Computed properties of In2Al2GaSb4As (Imm2)

This crystal was built from In2Al3P4As (Imm2; itself made from AlP by substitution) by replacing 33.3% of the Al by Ga in an ordered pattern, then replacing P by Sb.

Method
We optimised the atoms and lattice with plane-wave r2SCAN in our DFT code, keeping the symmetry. We then ran the hybrid HSE06 (our DFT code) on the result. For comparison we relaxed it with PBEsol (our DFT code).

Computing times, on virtual CPUs of a shared AMD EPYC server
Method | k-points | One run
r2SCAN (our DFT code) | 6×6×6 | 2.3 min on 1 CPU
r2SCAN (VASP) | 6×6×6 | not given
PBEsol (our DFT code) | 6×6×6 | 98 s on 1 CPU
r2SCAN+D3(BJ)-ATM+SOC (our DFT code) | 6×6×6 | 85 s on 4 CPUs
HSE06 (our DFT code) | 6×6×6 | 60 s on 12 CPUs
B3LYP (our DFT code) | 3×3×3 | 49 s on 2 CPUs
One run is the wall time to compute the 10-atom cell from scratch, at fixed geometry with those k-points, plus any analysis of its bands, orbitals and charges, which differs between methods.

Spin-orbit coupling is left out of the properties listed below, though the crystal holds Sb.

Structure
The crystal is orthorhombic (Imm2). Its primitive cell in fractional coordinates:
a, b, c = 4.4, 6.232, 11.655 Å; α, β, γ = 74.49°, 100.88°, 90°
Ga 0 0.0223 0
Al 0.2004 0.795 0.4008
Al 0.7996 0.1958 0.5992
Sb 0.0973 0.6736 0.1945
Sb 0.7026 0.0361 0.4052
Sb 0.2974 0.4414 0.5948
Sb 0.9027 0.8681 0.8055
As 0.5 0.2335 0
In 0.5955 0.3967 0.1909
In 0.4045 0.5876 0.8091

Properties
Property | Method and value
Band gap (eV) | r2SCAN gives 0.40, HSE06 gives 0.68, PBEsol gives 0.07
Formation energy (eV/atom) | r2SCAN gives −0.264, PBEsol gives −0.112
Volume per atom (Å³) | r2SCAN gives 30.20, PBEsol gives 29.84
Bulk modulus (GPa) | PBEsol gives 51

In r2SCAN the gap is direct; the valence edge is mainly Sb p. The hybrid B3LYP in our DFT code disagrees on the band gap, giving 0.95 eV.

Stability
At 0 K, PBEsol finds no imaginary vibration at the zone centre.